Relaxed structures: RuB2

In RuB2, one Ru atom in 8 was replaced by Mn, Fe or Co. All runs used one cell of 24 atoms, in which the atoms and the lattice relaxed.

Mn substituting for Ru in RuB2 (Pmmn), 1 in 8, relaxed in r2SCAN (VASP):
{"group": "Fmm2", "cell": {"a": 9.216, "b": 11.451, "c": 8.021}, "sites": [["B", "8d", 0.0956, 0, 0.3245], ["B", "8d", 0.0973, 0, 0.8115], ["B", "16e", 0.0994, 0.2498, 0.8176], ["B", "16e", 0.1492, 0.1212, 0.6805], ["B", "16e", 0.1512, 0.1243, 0.182], ["Mn", "4a", 0, 0, 0.5808], ["Ru", "4a", 0, 0, 0.0749], ["Ru", "8c", 0, 0.2483, 0.575], ["Ru", "16e", 0.2493, 0.1248, 0.4254]]}

Mn substituting for Ru in RuB2 (Pmmn), 1 in 8, relaxed in PBEsol (VASP):
{"group": "Fmm2", "cell": {"a": 9.178, "b": 11.377, "c": 7.99}, "sites": [["B", "8d", 0.0959, 0, 0.3246], ["B", "8d", 0.0974, 0, 0.8118], ["B", "16e", 0.0995, 0.2497, 0.8177], ["B", "16e", 0.149, 0.1214, 0.6804], ["B", "16e", 0.1511, 0.1244, 0.1819], ["Mn", "4a", 0, 0, 0.5793], ["Ru", "4a", 0, 0, 0.0739], ["Ru", "8c", 0, 0.2486, 0.574], ["Ru", "16e", 0.2494, 0.1247, 0.4264]]}

Fe substituting for Ru in RuB2 (Pmmn), 1 in 8, relaxed in r2SCAN (VASP):
{"group": "Fmm2", "cell": {"a": 9.242, "b": 11.427, "c": 8.015}, "sites": [["B", "8d", 0.0951, 0, 0.3262], ["B", "8d", 0.0971, 0, 0.8132], ["B", "16e", 0.099, 0.2497, 0.8176], ["B", "16e", 0.1498, 0.1216, 0.6795], ["B", "16e", 0.1518, 0.1243, 0.1818], ["Fe", "4a", 0, 0, 0.5833], ["Ru", "4a", 0, 0, 0.0758], ["Ru", "8c", 0, 0.2481, 0.575], ["Ru", "16e", 0.25, 0.1248, 0.4241]]}

Fe substituting for Ru in RuB2 (Pmmn), 1 in 8, relaxed in PBEsol (VASP):
{"group": "Fmm2", "cell": {"a": 9.201, "b": 11.356, "c": 7.985}, "sites": [["B", "8d", 0.0954, 0, 0.3263], ["B", "8d", 0.0972, 0, 0.8136], ["B", "16e", 0.0992, 0.2496, 0.8176], ["B", "16e", 0.1496, 0.1216, 0.6793], ["B", "16e", 0.1517, 0.1243, 0.1818], ["Fe", "4a", 0, 0, 0.582], ["Ru", "4a", 0, 0, 0.0751], ["Ru", "8c", 0, 0.2484, 0.5739], ["Ru", "16e", 0.2499, 0.1248, 0.9251]]}

Co substituting for Ru in RuB2 (Pmmn), 1 in 8, relaxed in r2SCAN (VASP):
{"group": "Fmm2", "cell": {"a": 9.233, "b": 11.463, "c": 8.015}, "sites": [["B", "8d", 0.0937, 0, 0.3266], ["B", "8d", 0.0979, 0, 0.814], ["B", "16e", 0.0993, 0.2499, 0.8171], ["B", "16e", 0.1495, 0.1221, 0.6791], ["B", "16e", 0.1522, 0.1237, 0.1821], ["Co", "4a", 0, 0, 0.5865], ["Ru", "4a", 0, 0, 0.0748], ["Ru", "8c", 0, 0.2498, 0.0743], ["Ru", "16e", 0.2495, 0.1249, 0.924]]}

Co substituting for Ru in RuB2 (Pmmn), 1 in 8, relaxed in PBEsol (VASP):
{"group": "Fmm2", "cell": {"a": 9.199, "b": 11.378, "c": 7.986}, "sites": [["B", "8d", 0.0941, 0, 0.3268], ["B", "8d", 0.0978, 0, 0.8146], ["B", "16e", 0.0994, 0.2497, 0.8171], ["B", "16e", 0.1494, 0.1219, 0.6788], ["B", "16e", 0.1521, 0.1237, 0.1821], ["Co", "4a", 0, 0, 0.5847], ["Ru", "4a", 0, 0, 0.0742], ["Ru", "8c", 0, 0.25, 0.0732], ["Ru", "16e", 0.2494, 0.125, 0.9249]]}
